Relaxed structures: MoWS3Se

In MoWS3Se, every W atom was replaced by Nb, Sn or Pt. Each began in the structure of MoWS3Se, and the atoms and the lattice relaxed within its symmetry.

MoWS3Se (Pm), relaxed in r2SCAN+rVV10:
{"group": "Pm", "cell": {"a": 5.55, "b": 3.205, "c": 6.58, "beta": 106.23}, "sites": [["Mo", "1a", 0.0003, 0, 0.0053], ["S", "1a", 0.5869, 0, 0.7606], ["S", "1a", 0.7483, 0, 0.251], ["S", "1b", 0.2503, 0.5, 0.2472], ["Se", "1b", 0.0788, 0.5, 0.7348], ["W", "1b", 0.5033, 0.5, 0.0051]]}

MoNbS3Se (Pm), relaxed in rVV10:
{"group": "Pm", "cell": {"a": 5.79, "b": 3.339, "c": 6.433, "beta": 107.06}, "sites": [["Mo", "1a", 0.9951, 0, 0.0063], ["Nb", "1b", 0.5104, 0.5, 0.0073], ["S", "1a", 0.5885, 0, 0.7495], ["S", "1a", 0.7556, 0, 0.2623], ["S", "1b", 0.2446, 0.5, 0.2504], ["Se", "1b", 0.0737, 0.5, 0.7282]]}

MoSnS3Se (Pm), relaxed in r2SCAN+rVV10:
{"group": "Pm", "cell": {"a": 6.502, "b": 3.395, "c": 6.541, "beta": 114.14}, "sites": [["Mo", "1a", 0.0023, 0, 0.0404], ["S", "1a", 0.6264, 0, 0.7201], ["S", "1a", 0.7506, 0, 0.2387], ["S", "1b", 0.209, 0.5, 0.2883], ["Se", "1b", 0.0655, 0.5, 0.7709], ["Sn", "1b", 0.5143, 0.5, 0.9455]]}

MoSnS3Se (Pm), relaxed in rVV10:
{"group": "Pm", "cell": {"a": 6.333, "b": 3.477, "c": 6.678, "beta": 113.01}, "sites": [["Mo", "1a", 0.0385, 0, 0.9963], ["S", "1a", 0.258, 0, 0.7752], ["S", "1a", 0.7187, 0, 0.6307], ["S", "1b", 0.2852, 0.5, 0.213], ["Se", "1b", 0.7487, 0.5, 0.0477], ["Sn", "1b", 0.9549, 0.5, 0.505]]}

MoPtS3Se (Pm), spin-polarized, relaxed in r2SCAN+rVV10:
{"group": "Pm", "cell": {"a": 5.748, "b": 3.413, "c": 6.309, "beta": 94.13}, "sites": [["Mo", "1a", 0.9745, 0, 0.9697], ["Pt", "1b", 0.6001, 0.5, 0.0663], ["S", "1a", 0.5809, 0, 0.8133], ["S", "1a", 0.7536, 0, 0.2877], ["S", "1b", 0.2087, 0.5, 0.1777], ["Se", "1b", 0.0501, 0.5, 0.6893]]}
